Crystal record: MnIr4Al5 (P4/mmm)

This crystal was derived from MnCo4Al5 (P4/mmm) by replacing Co by Ir.

The geometry is from PBEsol (VASP, 500 eV cutoff) under symmetry constraints. Single-point runs followed with r2SCAN (VASP). Values from the machine-learned potential SevenNet-0 follow a separate relaxation.

Computing times, on virtual CPUs of a shared AMD EPYC server
Method | k-points | One run
PBEsol (VASP) | 12×12×2 | not given
OFR2 (VASP) | 12×12×2 | not given
r2SCAN (VASP) | 12×12×2 | not given
SevenNet-0 | n/a | under 1 s on 1 CPU
PBEsol+DMFT (w2dynamics) | 12×12×2 | 8.1 min on 8 CPUs
One run is the wall time to compute the 10-atom cell from scratch, at fixed geometry with those k-points, plus any analysis of its bands, orbitals and charges, which differs between methods. DMFT's k-points and times are for primitive cells, which can have fewer atoms, and one run covers its bands and all the iterations of its loop.

The formation energy's elemental references include antiferromagnetic fcc Mn. The anisotropy is the energy with the spins across an axis, as a mean over such directions, less that with them along it. Here that axis is the crystal's main axis of symmetry. It is the spin-orbit part alone, with no dipolar or shape energy, for a perfectly ordered crystal at 0 K, from the magnetic force theorem on a finer k-mesh than the one listed (in the first method, 22×22×4). In tests on 17 metals, PBEsol gave the measured sign for 16, but came within a factor of two for only 10. The spins were started parallel, and another order may lie lower.

data_MnIr4Al5
_symmetry_space_group_name_H-M 'P4/mmm'
_symmetry_Int_Tables_number 123
_cell_length_a 2.966
_cell_length_b 2.966
_cell_length_c 14.909
_cell_angle_alpha 90
_cell_angle_beta 90
_cell_angle_gamma 90
loop_
_atom_site_label
_atom_site_fract_x
_atom_site_fract_y
_atom_site_fract_z
Al1 0.5 0.5 0.5
Al2 0.5 0.5 0.0932
Al3 0.5 0.5 0.2964
Mn1 0 0 0
Ir1 0 0 0.1972
Ir2 0 0 0.3992

Method | Formation energy (eV/atom) | Spin moment per atom (μB) | Volume per atom (Å³) | Magnetocrystalline anisotropy (positive for an easy axis), in meV/atom
PBEsol | −0.812 | 0.13 | 13.12 | 0.008
SevenNet-0 | −0.855 | n/a | 13.62 | n/a
r2SCAN | n/a | 0.21 | n/a | n/a

It has no band gap in PBEsol, and the states at the Fermi level are mainly Mn d and Ir d. Dynamical mean-field theory (PBEsol+DMFT in w2dynamics; U = 6 eV and J = 0.76 eV on Mn d) describes the paramagnet at 600 K. Such results depend on U and J. The paramagnet is a metal whose quasiparticles are damped, so its mass enhancement is rough. It has a mass enhancement of 2.6 and unscreened d moments of up to 1.6 μB.

At 0 K, SevenNet-0 finds no imaginary vibration in a supercell of 40 atoms.